Relaxed structures: Nb2VMo

Films of Nb2VMo with (110) faces were cut to different thicknesses. Each has the bulk's composition, and bare surfaces. The in-plane lattice was held at the bulk's, and all atoms relaxed.

The (110) surface of Nb2VMo (F-43m), 4.5 Å film, relaxed in r2SCAN:
8
Lattice="6.3642 0 0 0 4.5001 0 0 0 15.2333" pbc="T T F"
Nb 4.842 0 6.447
Nb 3.105 2.25 6.428
Mo 1.549 0 6.736
V 0.051 2.25 6.775
V 3.233 0 8.459
Mo 4.731 2.25 8.497
Nb 6.287 0 8.805
Nb 1.66 2.25 8.786

The (110) surface of Nb2VMo (F-43m), 4.5 Å film, relaxed in PBEsol:
8
Lattice="6.3126 0 0 0 4.4637 0 0 0 15.2333" pbc="T T F"
Nb 3.083 2.232 6.443
Nb 4.802 0 6.462
Mo 1.534 0 6.734
V 0.051 2.232 6.77
V 3.207 0 8.463
Mo 4.69 2.232 8.499
Nb 6.239 0 8.79
Nb 1.646 2.232 8.772

The (110) surface of Nb2VMo (F-43m), 6.7 Å film, relaxed in r2SCAN:
12
Lattice="6.3642 0 0 0 4.5001 0 0 0 17.4666" pbc="T T F"
Nb 4.794 0 6.433
Nb 3.165 2.25 6.492
Mo 1.587 0 6.579
V 0.012 2.25 6.624
V 3.18 0 8.733
Nb 6.344 0 8.733
Nb 1.603 2.25 8.733
Mo 4.761 2.25 8.733
V 0.012 2.25 10.843
Mo 1.587 0 10.888
Nb 4.794 0 11.034
Nb 3.165 2.25 10.975

The (110) surface of Nb2VMo (F-43m), 6.7 Å film, relaxed in PBEsol:
12
Lattice="6.3126 0 0 0 4.4637 0 0 0 17.4666" pbc="T T F"
Nb 4.756 0 6.461
Nb 3.139 2.232 6.512
Mo 1.57 0 6.588
V 0.013 2.232 6.633
V 3.156 0 8.733
Nb 6.296 0 8.733
Nb 1.59 2.232 8.733
Mo 4.723 2.232 8.733
V 0.013 2.232 10.833
Mo 1.57 0 10.879
Nb 4.756 0 11.006
Nb 3.139 2.232 10.954

The (110) surface of Nb2VMo (F-43m), 8.9 Å film, relaxed in r2SCAN:
16
Lattice="6.3642 0 0 0 4.5001 0 0 0 19.6998" pbc="T T F"
Nb 4.798 0 6.456
Nb 3.167 2.25 6.488
Mo 1.601 0 6.635
V 0.018 2.25 6.693
V 3.173 0 8.652
Nb 1.593 2.25 8.729
Mo 4.757 2.25 8.669
Nb 6.347 0 8.752
Nb 3.165 2.25 10.948
Mo 1.575 0 11.031
Nb 4.775 0 10.971
V 6.355 2.25 11.048
V 3.201 0 13.006
Mo 4.783 2.25 13.065
Nb 6.349 0 13.212
Nb 1.616 2.25 13.243

The (110) surface of Nb2VMo (F-43m), 8.9 Å film, relaxed in PBEsol:
16
Lattice="6.3126 0 0 0 4.4637 0 0 0 19.6998" pbc="T T F"
Nb 4.759 0 6.485
Nb 3.14 2.232 6.508
Mo 1.585 0 6.646
V 0.018 2.232 6.702
V 3.15 0 8.66
Nb 1.582 2.232 8.736
Mo 4.72 2.232 8.679
Nb 6.298 0 8.76
Nb 3.142 2.232 10.94
Mo 1.564 0 11.021
Nb 4.738 0 10.964
V 6.306 2.232 11.039
V 3.174 0 12.998
Mo 4.741 2.232 13.054
Nb 6.296 0 13.192
Nb 1.603 2.232 13.215
